V2MoSe2Te4 (P3m1)

This crystal was built from Nb2MoSe2Te4 (P3m1) by replacing Nb by V.

Method
r2SCAN+rVV10: meta-GGA DFT (VASP), gave the structure
HSE06: hybrid DFT (VASP), at the r2SCAN+rVV10 geometry
rev-vdW-DF2: plane-wave DFT (VASP), relaxed for itself

Computing times, on virtual CPUs of a shared Intel Xeon server
Method | k-points | One run
r2SCAN+rVV10 (VASP) | 10×10×2 | not given
rev-vdW-DF2 (VASP) | 10×10×2 | not given
r2SCAN (VASP) | 10×10×2 | not given
HSE06 (VASP) | 6×6×1 | not given
PBEsol+DMFT (w2dynamics) | 12×12×2 | 16 min on 8 CPUs
One run is the wall time to compute the 9-atom cell from scratch, at fixed geometry with those k-points, plus any analysis of its bands, orbitals and charges, which differs between methods. DMFT's k-points and times are for primitive cells, which can have fewer atoms, and one run covers its bands and all the iterations of its loop.

Spin-orbit coupling is left out of the properties listed below, though the crystal holds Te. The density of states is a broadened average over interpolated bands, and can be 20% or more from the value at the Fermi level itself. The spins were started parallel, and another order may lie lower.

Properties
Property | Method and value
Band gap (eV) | r2SCAN+rVV10 gives 0.22, HSE06 gives 0.43, rev-vdW-DF2 gives 0.00
Formation energy (eV/atom) | r2SCAN+rVV10 gives −0.469, rev-vdW-DF2 gives −0.380
Spin moment per atom (μB) | r2SCAN+rVV10 gives 0.22, HSE06 gives 0.22, rev-vdW-DF2 gives 0.18
Volume per atom (Å³) | r2SCAN+rVV10 gives 24.89, rev-vdW-DF2 gives 24.17
Density of states at E_F (states/eV per atom) | rev-vdW-DF2 gives 0.48

The r2SCAN+rVV10 gap is so narrow that the bands may be crossed or inverted. r2SCAN-L in the program VASP has no result, as it failed a test of convergence. Dynamical mean-field theory (PBEsol+DMFT in w2dynamics; U = 3.2 eV and J = 0.53 eV on Mo d; U = 4.9 eV and J = 0.64 eV on V d; a static U of 3 eV on Se p and 2 eV on Te p) describes the paramagnet at 600 K. Such results depend on U and J, and some true Mott insulators stay metals. The paramagnet is a metal whose quasiparticles are damped, so its mass enhancement is rough. It has a mass enhancement of 1.8 and unscreened d moments of up to 0.8 μB.

Structure
data_V2MoSe2Te4
_symmetry_space_group_name_H-M 'P3m1'
_symmetry_Int_Tables_number 156
_cell_length_a 3.493
_cell_length_b 3.493
_cell_length_c 21.195
_cell_angle_alpha 90
_cell_angle_beta 90
_cell_angle_gamma 120
loop_
_atom_site_label
_atom_site_fract_x
_atom_site_fract_y
_atom_site_fract_z
Se1 0.3333 0.6667 0.573
Se2 0.3333 0.6667 0.7242
V1 0 0 0.9952
V2 0.3333 0.6667 0.3306
Mo1 0 0 0.6486
Te1 0 0 0.2472
Te2 0 0 0.414
Te3 0.3333 0.6667 0.0787
Te4 0.3333 0.6667 0.9117